Relaxed structures: Na3P

Films of Na3P with (0001) faces were cut to different thicknesses. Each has the bulk's composition, and bare surfaces. The in-plane lattice was held at the bulk's, and all atoms relaxed.

The (0001) surface of Na3P (P63/mmc), 4.4 Å film, relaxed in PBEsol (GPAW):
4
Lattice="4.9266 0 0 -2.4633 4.2666 0 0 0 15.9883" pbc="T T F"
Na 2.463 1.422 6.542
Na 0 0 7.994
P 0 2.844 7.994
Na 2.463 1.422 9.447

The (0001) surface of Na3P (P63/mmc), 4.4 Å film, relaxed in LDA (SIESTA):
4
Lattice="4.8457 0 0 -2.4228 4.1965 0 0 0 15.9883" pbc="T T F"
Na 2.423 1.399 6.578
Na 0 0 7.994
P 0 2.798 7.994
Na 2.423 1.399 9.41

The (0001) surface of Na3P (P63/mmc), 8.8 Å film, relaxed in PBEsol (GPAW):
8
Lattice="4.9266 0 0 -2.4633 4.2666 0 0 0 20.3744" pbc="T T F"
Na 2.463 1.422 6.585
P 0 2.844 7.939
Na 0 0 8.017
Na 2.463 1.422 9.531
Na 0 2.844 10.843
Na 0 0 12.357
P 2.463 1.422 12.436
Na 0 2.844 13.79

The (0001) surface of Na3P (P63/mmc), 8.8 Å film, relaxed in LDA (SIESTA):
8
Lattice="4.8457 0 0 -2.4228 4.1965 0 0 0 20.3744" pbc="T T F"
Na 2.423 1.399 6.662
P 0 2.798 7.969
Na 0 0 8.065
Na 2.423 1.399 9.542
Na 0 2.798 10.833
Na 0 0 12.309
P 2.423 1.399 12.406
Na 0 2.798 13.712

The (0001) surface of Na3P (P63/mmc), 13.2 Å film, relaxed in PBEsol (GPAW):
12
Lattice="4.9266 0 0 -2.4633 4.2666 0 0 0 24.7606" pbc="T T F"
Na 2.463 1.422 6.574
P 0 2.844 7.945
Na 0 0 8.016
Na 2.463 1.422 9.507
Na 0 2.844 10.873
Na 0 0 12.38
P 2.463 1.422 12.38
Na 0 2.844 13.888
Na 2.463 1.422 15.253
Na 0 0 16.745
P 0 2.844 16.815
Na 2.463 1.422 18.187

The (0001) surface of Na3P (P63/mmc), 13.2 Å film, relaxed in PBE (VASP):
12
Lattice="4.9599 0 0 -2.48 4.2954 0 0 0 24.7606" pbc="T T F"
Na 2.48 1.432 6.535
P 0 2.864 7.906
Na 0 0 7.973
Na 2.48 1.432 9.487
Na 0 2.864 10.859
Na 0 0 12.38
P 2.48 1.432 12.38
Na 0 2.864 13.901
Na 2.48 1.432 15.274
Na 0 0 16.787
P 0 2.864 16.855
Na 2.48 1.432 18.225

The (0001) surface of Na3P (P63/mmc), 13.2 Å film, relaxed in LDA (SIESTA):
12
Lattice="4.8457 0 0 -2.4228 4.1965 0 0 0 24.7606" pbc="T T F"
Na 2.423 1.399 6.687
P 0 2.798 8.011
Na 0 0 8.101
Na 2.423 1.399 9.55
Na 0 2.798 10.903
Na 0 0 12.38
P 2.423 1.399 12.38
Na 0 2.798 13.858
Na 2.423 1.399 15.21
Na 0 0 16.659
P 0 2.798 16.749
Na 2.423 1.399 18.074

The (0001) surface of Na3P (P63/mmc), 17.5 Å film, relaxed in PBEsol (GPAW):
16
Lattice="4.9266 0 0 -2.4633 4.2666 0 0 0 29.1467" pbc="T T F"
Na 2.463 1.422 6.575
P 0 2.844 7.943
Na 0 0 8.014
Na 2.463 1.422 9.509
Na 0 2.844 10.867
Na 0 0 12.38
P 2.463 1.422 12.386
Na 0 2.844 13.867
Na 2.463 1.422 15.28
Na 0 0 16.767
P 0 2.844 16.761
Na 2.463 1.422 18.28
Na 0 2.844 19.637
Na 0 0 21.133
P 2.463 1.422 21.204
Na 0 2.844 22.572

The (0001) surface of Na3P (P63/mmc), 17.5 Å film, relaxed in PBE (VASP):
16
Lattice="4.9599 0 0 -2.48 4.2954 0 0 0 29.1467" pbc="T T F"
Na 2.48 1.432 6.509
Na 0 0 7.945
P 0 2.864 7.882
Na 2.48 1.432 9.465
Na 0 2.864 10.835
Na 0 0 12.353
P 2.48 1.432 12.365
Na 0 2.864 13.865
Na 2.48 1.432 15.282
Na 0 0 16.794
P 0 2.864 16.782
Na 2.48 1.432 18.312
Na 0 2.864 19.682
Na 0 0 21.202
P 2.48 1.432 21.264
Na 0 2.864 22.638

The (0001) surface of Na3P (P63/mmc), 17.5 Å film, relaxed in LDA (SIESTA):
16
Lattice="4.8457 0 0 -2.4228 4.1965 0 0 0 29.1467" pbc="T T F"
Na 2.423 1.399 6.724
P 0 2.798 8.046
Na 0 0 8.137
Na 2.423 1.399 9.591
Na 0 2.798 10.932
Na 0 0 12.418
P 2.423 1.399 12.423
Na 0 2.798 13.869
Na 2.423 1.399 15.277
Na 0 0 16.729
P 0 2.798 16.724
Na 2.423 1.399 18.215
Na 0 2.798 19.556
Na 0 0 21.01
P 2.423 1.399 21.101
Na 0 2.798 22.423
